Mn4Ni (I4/m)

Mn4Ni was built from Fe4Ni (I4/m) by replacing Fe by Mn.

VASP relaxed the cell in PBEsol, with PBE PAW potentials (Mn_pv, Ni), a 500 eV cutoff, Gaussian smearing of 0.1 eV. That geometry also served for r2SCAN (GPAW). A copy was also relaxed with the machine-learned potential SevenNet-l3i5.

Computing times, on virtual CPUs of a shared Intel Xeon server
Method | k-points | One run
PBEsol (VASP) | 15×15×15 | not given
r2SCAN (GPAW) | 15×15×15 | 12 min on 8 CPUs
SevenNet-l3i5 | n/a | under 1 s on 1 CPU
One run is the wall time to compute the 5-atom cell from scratch, at fixed geometry with those k-points, plus any analysis of its bands, orbitals and charges, which differs between methods.

The cell's proportions changed by 43% as it relaxed. The properties listed below are for a state with no moment on Mn or Ni. Bulk Mn4Ni was computed without spin, since parallel spins gain little or nothing in it. At its relaxed geometry under PBEsol, an antiparallel start keeps its moments and ends about 10 meV per magnetic atom lower, which may be the k-mesh's error, so whether it is magnetic is left open. The formation energy's elemental references include antiferromagnetic fcc Mn. The density of states is a broadened average over interpolated bands, and can be 20% or more from the value at the Fermi level itself.

The crystal is tetragonal (I4/m). Its primitive cell in extended XYZ format, in Å:
5
Lattice="-2.7087 2.7087 1.7557 2.7087 -2.7087 1.7557 2.7087 2.7087 -1.7557" pbc="T T T"
Mn 2.203 1.096 0
Mn 0.505 1.613 1.756
Mn 1.096 3.214 0
Mn 1.613 -0.505 1.756
Ni 0 0 0

Property | Method and value
Formation energy (eV/atom) | PBEsol gives 0.004, SevenNet-l3i5 gives −0.049
Volume per atom (Å³) | PBEsol gives 10.31, SevenNet-l3i5 gives 11.00
Bulk modulus (GPa) | SevenNet-l3i5 gives 284
Density of states at E_F (states/eV per atom) | PBEsol gives 1.45, r2SCAN gives 1.25

It has no band gap in PBEsol, and the states at the Fermi level are mainly Mn d.

At 0 K, SevenNet-l3i5 finds no imaginary vibration in a supercell of 40 atoms.